Computed properties of Ti3W2Al11 (P4mm)

Ti3W2Al11 was modelled from Ti3Ta2Al11 (P4mm; itself made from Ti5Al11 by substitution) by replacing Ta by W.

PBEsol: plane-wave DFT (VASP), gave the structure
PET-MAD-S 1.6: machine-learned potential, relaxed for itself
r2SCAN: meta-GGA DFT (VASP), at the PBEsol geometry

Computing times, on virtual CPUs of a shared server
Method | k-points | One run
PBEsol (VASP) | 8×8×2 | 5.5 min on 1 CPU
r2SCAN (VASP) | 8×8×2 | 6.8 min on 2 CPUs
PET-MAD-S 1.6 | n/a | under 1 s on 1 CPU
One run is the wall time to compute the 16-atom cell from scratch, at fixed geometry with those k-points, plus any analysis of its bands, orbitals and charges, which differs between methods.

The density of states is a broadened average over interpolated bands, and can be 20% or more from the value at the Fermi level itself. The k-mesh alone can make changes of about 3% in the density of states, so its trend here is hardly resolved. A review of the runs doubts the density of states, as the average over energy may be far from the value at the Fermi level itself, and can even change the other way.

The crystal is tetragonal (P4mm). Its primitive cell in POSCAR format:
Ti3W2Al11
1.0
3.8418 0 0
0 0 -3.8418
0 16.4687 0
Al Ti W
11 3 2
Direct
0.5 0 0.0019
0 0.5 0.4993
0.5 0 0.4993
0 0.5 0.0019
0 0.5 0.2499
0.5 0 0.7491
0.5 0 0.2499
0 0.5 0.7491
0 0 0.6228
0 0 0.3742
0.5 0.5 0.8786
0.5 0.5 0.3782
0.5 0.5 0.62
0.5 0.5 0.1254
0 0 0.8734
0 0 0.1269

Property | Method and value
Formation energy (eV/atom) | PBEsol gives −0.289, PET-MAD-S 1.6 gives −0.307
Volume per atom (Å³) | PBEsol gives 15.19, PET-MAD-S 1.6 gives 15.33
Bulk modulus (GPa) | PET-MAD-S 1.6 gives 118
Density of states within 0.4 eV of E_F (states/eV per atom) | PBEsol gives 0.41, r2SCAN gives 0.36

It has no band gap in PBEsol, and the states at the Fermi level are mainly Ti d and W d. The force field EAM disagrees on the volume per atom, giving 16.94 Å³.

At 0 K, PET-MAD-S 1.6 finds no imaginary vibration in a supercell of 64 atoms.